Relaxed structures: Fe3Pt

Films of Fe3Pt with (0001) faces were cut to different thicknesses. Each has the bulk's composition, and bare surfaces. Indices refer to the conventional cell of the ordered crystal (R-3m). On the cubic axes of the simpler crystal in which Fe and Pt aren't told apart, (0001) is of the type {111}. The in-plane lattice was held at the bulk's, and all atoms relaxed.

Fe3Pt (R-3m), spin-polarized, relaxed in PBEsol:
{"group": "R-3m", "cell": {"a": 8.236, "c": 2.578}, "sites": [["Fe", "9d", 0, 0.5, 0.5], ["Pt", "3b", 0, 0, 0.5]]}

The (0001) surface of Fe3Pt (R-3m), 3.4 Å film, spin-polarized, relaxed in PBEsol:
16
Lattice="8.2362 0 0 -4.1181 7.1328 0 0 0 15.5792" pbc="T T F"
Pt 4.118 2.378 6.485
Fe 0 2.258 6.708
Fe -2.163 6.004 6.708
Fe 2.163 6.004 6.708
Fe 4.118 0.096 7.457
Fe 2.142 3.518 7.457
Fe 6.094 3.518 7.457
Pt 0 4.755 7.533
Pt 0 0 8.047
Fe 2.142 1.237 8.122
Fe 6.094 1.237 8.122
Fe 4.118 4.659 8.122
Fe 0 2.498 8.871
Fe -1.955 5.884 8.871
Fe 1.955 5.884 8.871
Pt 4.118 2.378 9.095

The (0001) surface of Fe3Pt (R-3m), 4.3 Å film, spin-polarized, relaxed in PBEsol:
20
Lattice="8.2362 0 0 -4.1181 7.1328 0 0 0 16.4389" pbc="T T F"
Pt 4.118 2.378 6.497
Fe 0 2.439 6.728
Fe -2.006 5.913 6.728
Fe 2.006 5.913 6.728
Pt 0 0 7.234
Fe 4.118 0.081 7.451
Fe 2.129 3.526 7.451
Fe 6.107 3.526 7.451
Fe 2.059 1.189 8.219
Fe 6.177 1.189 8.219
Pt 0 4.755 8.219
Fe 4.118 4.755 8.219
Fe 0 2.297 8.987
Fe -2.129 5.984 8.987
Fe 2.129 5.984 8.987
Pt 4.118 2.378 9.205
Fe -2.006 3.597 9.711
Fe 2.006 3.597 9.711
Fe 0 7.071 9.711
Pt 0 0 9.942

The (0001) surface of Fe3Pt (R-3m), 5.2 Å film, spin-polarized, relaxed in PBEsol:
24
Lattice="8.2362 0 0 -4.1181 7.1328 0 0 0 17.2987" pbc="T T F"
Pt 4.118 2.378 6.662
Fe 0 2.39 6.792
Fe -2.049 5.938 6.792
Fe 2.049 5.938 6.792
Pt 0 0 7.304
Fe 4.118 0.086 7.494
Fe 2.133 3.523 7.494
Fe 6.103 3.523 7.494
Pt 0 4.755 7.73
Fe 2.094 1.209 8.185
Fe 6.142 1.209 8.185
Fe 4.118 4.715 8.185
Fe 0 2.418 9.114
Fe -2.024 5.924 9.114
Fe 2.024 5.924 9.114
Pt 4.118 2.378 9.568
Fe -1.985 3.609 9.805
Fe 1.985 3.609 9.805
Fe 0 7.047 9.805
Pt 0 0 9.995
Fe 2.069 1.195 10.507
Fe 6.167 1.195 10.507
Fe 4.118 4.743 10.507
Pt 0 4.755 10.636
